Relaxed structures: In2Si2O7

In In2Si2O7, one O atom in 28 (site 3 of 3) was replaced by C, Ge or Br. All runs used one cell of 44 atoms, in which the atoms and the lattice relaxed.

C substituting for O (site 3 of 3) in In2Si2O7 (C2/m), 1 in 28, spin-polarized, relaxed in r2SCAN:
44
Lattice="4.3712 -4.3105 -4.596 -4.4 -4.38 4.6345 -4.5362 0.0257 -9.23" pbc="T T T"
O -0.673 -4.511 -11.461
Si -2.24 -4.323 -11.124
O -2.586 -5.655 -10.26
O -2.507 -2.96 -10.264
In -4.538 -2.643 -9.224
O 0.106 -5.658 -8.194
O 0.117 -2.957 -8.219
O -3.14 -1.448 -8.164
C -3.334 -7.309 -8.142
O -4.15 -4.267 -7.891
O 2.55 -4.309 -7.892
Si -0.199 -4.302 -7.332
Si -3.479 -0.145 -7.24
O -1.762 -4.302 -6.939
Si -3.312 -4.321 -6.5
Si 3.342 -4.276 -6.473
O -6.045 -4.332 -5.912
O 0.585 -4.317 -5.906
O -3.59 -5.682 -5.617
O -3.592 -2.998 -5.575
In -5.577 -2.638 -4.658
In -2.283 -7.024 -4.565
In -5.593 -6.004 -4.615
In 1.036 -5.972 -4.604
In 1.057 -2.642 -4.613
In -2.254 -1.684 -4.552
O -0.955 -5.671 -3.59
O -0.925 -2.987 -3.59
O -5.207 -4.327 -3.288
O 1.51 -4.306 -3.316
Si -1.265 -4.327 -2.716
O -2.831 -4.301 -2.331
Si -4.381 -4.345 -1.875
O -0.462 -4.316 -1.3
O -7.078 -4.442 -1.202
O -1.417 -7.294 -1.015
O -4.652 -5.698 -0.998
O -4.68 -3.003 -0.986
O -1.305 -1.313 -0.984
In -0.046 -5.969 -0.006
O -2.053 -5.662 1.014
O -2.023 -2.984 1.005
Si -2.325 -4.322 1.901
O -3.87 -4.298 2.361

Ge substituting for O (site 3 of 3) in In2Si2O7 (C2/m), 1 in 28, relaxed in PBEsol:
44
Lattice="4.4246 -4.2858 -4.5529 -4.4764 -4.4697 4.6772 -4.6546 0.1048 -9.2779" pbc="T T T"
O -0.819 -4.699 -11.157
Si -2.44 -4.379 -11.086
O -2.934 -5.74 -10.385
O -2.657 -2.96 -10.25
O 0.235 -2.819 -8.37
O 0.159 -5.552 -8.182
O -3.381 -1.289 -8.236
O 2.658 -4.274 -7.869
O -4.287 -4.038 -7.891
Ge -3.3 -6.851 -7.705
Si -0.153 -4.145 -7.412
O -1.76 -3.86 -7.217
Si -3.714 -0.175 -7.076
Si -3.263 -4.156 -6.65
Si 3.362 -4.214 -6.403
O -3.279 -5.756 -6.084
O -6.139 -4.39 -5.902
O 0.498 -4.262 -5.911
O -2.711 -0.175 -5.797
O -3.594 -3.106 -5.448
In 1.004 -5.966 -4.6
In -5.635 -2.637 -4.628
In 1.024 -2.637 -4.557
In -2.248 -7.113 -4.536
In -5.914 -6.082 -4.517
In -2.275 -1.715 -4.481
O -0.975 -5.692 -3.588
O -0.949 -3.002 -3.549
O -5.24 -4.54 -3.299
O 1.589 -4.307 -3.321
Si -1.323 -4.353 -2.698
O -2.887 -4.372 -2.313
Si -4.451 -4.49 -1.872
O -0.528 -4.291 -1.277
O -1.595 -7.303 -0.998
O -4.76 -3.09 -1.027
O -1.402 -1.301 -0.989
O -4.732 -5.805 -0.936
In -0.258 -5.961 0.004
In -0.119 -2.647 0.025
O -2.141 -3.025 1.036
O -2.246 -5.661 1.063
Si -2.419 -4.34 2.011
O -3.936 -4.31 2.62

Br substituting for O (site 3 of 3) in In2Si2O7 (C2/m), 1 in 28, relaxed in r2SCAN:
44
Lattice="4.4452 -4.3842 -4.5962 -4.428 -4.4311 4.6567 -4.6149 0.0732 -9.2769" pbc="T T T"
O -0.758 -4.958 -11.332
Si -2.327 -4.446 -11.105
O -2.427 -3.035 -10.296
O -2.811 -5.747 -10.23
O 0.169 -3.004 -8.283
O 0.172 -5.719 -8.222
O -3.181 -1.481 -8.229
Br -3.403 -7.275 -7.908
O -4.193 -4.294 -7.946
O 2.642 -4.327 -7.897
Si -0.171 -4.345 -7.386
O -1.756 -4.338 -7.072
Si -3.65 -0.507 -7.058
Si -3.29 -4.302 -6.574
Si 3.415 -4.317 -6.47
O -6.108 -4.341 -5.954
O 0.585 -4.368 -5.936
O -2.744 -0.123 -5.813
O -3.542 -2.897 -5.737
O -3.544 -5.567 -5.542
In -5.51 -2.626 -4.801
In -2.266 -7.077 -4.563
In -5.575 -6.037 -4.649
In 1.074 -6.046 -4.623
In 1.053 -2.698 -4.636
In -2.219 -1.665 -4.489
O -0.906 -3.029 -3.665
O -0.945 -5.715 -3.564
O -5.236 -4.35 -3.326
O 1.63 -4.386 -3.315
Si -1.302 -4.336 -2.778
O -2.852 -4.273 -2.364
Si -4.415 -4.372 -1.907
O -0.478 -4.228 -1.376
O -1.42 -7.396 -0.983
O -4.649 -5.725 -1.009
O -4.747 -3.029 -1.004
O -1.321 -1.288 -0.997
In -0.249 -5.874 -0.139
In -0.02 -2.679 -0.001
O -2.126 -5.677 0.999
O -2.035 -3.012 1.014
Si -2.356 -4.34 1.926
O -3.884 -4.289 2.442

Br substituting for O (site 3 of 3) in In2Si2O7 (C2/m), 1 in 28, relaxed in PBEsol:
44
Lattice="4.4405 -4.3863 -4.6194 -4.4198 -4.4163 4.6674 -4.6123 0.0616 -9.3147" pbc="T T T"
O -0.764 -4.939 -11.389
Si -2.344 -4.45 -11.159
O -2.802 -5.767 -10.274
O -2.452 -3.033 -10.345
O 0.175 -5.733 -8.263
O 0.173 -2.998 -8.327
O -3.178 -1.482 -8.287
O -4.204 -4.296 -7.987
Br -3.371 -7.242 -7.908
O 2.621 -4.333 -7.934
Si -0.163 -4.348 -7.424
O -1.757 -4.334 -7.111
Si -3.64 -0.528 -7.08
Si -3.299 -4.292 -6.608
Si 3.403 -4.329 -6.501
O 0.595 -4.369 -5.966
O -6.086 -4.338 -5.986
O -3.554 -2.859 -5.795
O -2.723 -0.13 -5.832
O -3.545 -5.551 -5.556
In -5.514 -2.623 -4.823
In -5.573 -6.031 -4.68
In 1.072 -6.048 -4.652
In 1.051 -2.702 -4.659
In -2.261 -7.068 -4.597
In -2.217 -1.672 -4.504
O -0.9 -3.026 -3.677
O -0.933 -5.729 -3.585
O -5.234 -4.348 -3.351
O 1.61 -4.387 -3.34
Si -1.288 -4.346 -2.789
O -2.844 -4.279 -2.365
Si -4.418 -4.368 -1.92
O -0.444 -4.245 -1.387
O -1.421 -7.385 -0.996
O -4.653 -5.731 -1.022
O -4.748 -3.015 -1.018
O -1.329 -1.31 -1.011
In -0.237 -5.886 -0.134
In -0.015 -2.68 -0.016
O -2.111 -5.683 1.001
O -2.025 -2.998 1.007
Si -2.339 -4.334 1.923
O -3.876 -4.288 2.441

Br substituting for O (site 3 of 3) in In2Si2O7 (C2/m), 1 in 28, relaxed in r2SCAN+D3(BJ)-ATM:
44
Lattice="4.4382 -4.3766 -4.5855 -4.4204 -4.4212 4.6442 -4.6113 0.0717 -9.2574" pbc="T T T"
O -0.76 -4.962 -11.301
Si -2.327 -4.442 -11.083
O -2.425 -3.035 -10.272
O -2.818 -5.736 -10.204
O 0.171 -2.996 -8.265
O 0.173 -5.71 -8.205
O -3.169 -1.482 -8.215
Br -3.412 -7.262 -7.888
O -4.19 -4.287 -7.93
O 2.64 -4.32 -7.883
Si -0.171 -4.337 -7.37
O -1.757 -4.332 -7.064
Si -3.643 -0.516 -7.038
Si -3.288 -4.293 -6.561
Si 3.407 -4.308 -6.455
O 0.582 -4.359 -5.922
O -6.098 -4.332 -5.944
O -2.738 -0.123 -5.797
O -3.541 -2.886 -5.73
O -3.539 -5.553 -5.526
In -5.51 -2.616 -4.792
In -2.262 -7.061 -4.557
In -5.567 -6.026 -4.643
In 1.073 -6.036 -4.615
In 1.048 -2.692 -4.625
In -2.216 -1.666 -4.479
O -0.902 -3.022 -3.656
O -0.938 -5.709 -3.556
O 1.629 -4.378 -3.309
O -5.23 -4.34 -3.323
Si -1.297 -4.33 -2.773
O -2.849 -4.269 -2.362
Si -4.411 -4.36 -1.906
O -0.475 -4.221 -1.373
O -1.428 -7.377 -0.986
O -4.647 -5.714 -1.013
O -4.743 -3.02 -1.004
O -1.321 -1.289 -1
In -0.253 -5.864 -0.138
In -0.016 -2.671 -0.005
O -2.125 -5.665 0.998
O -2.028 -3.004 1.008
Si -2.351 -4.329 1.921
O -3.879 -4.274 2.437
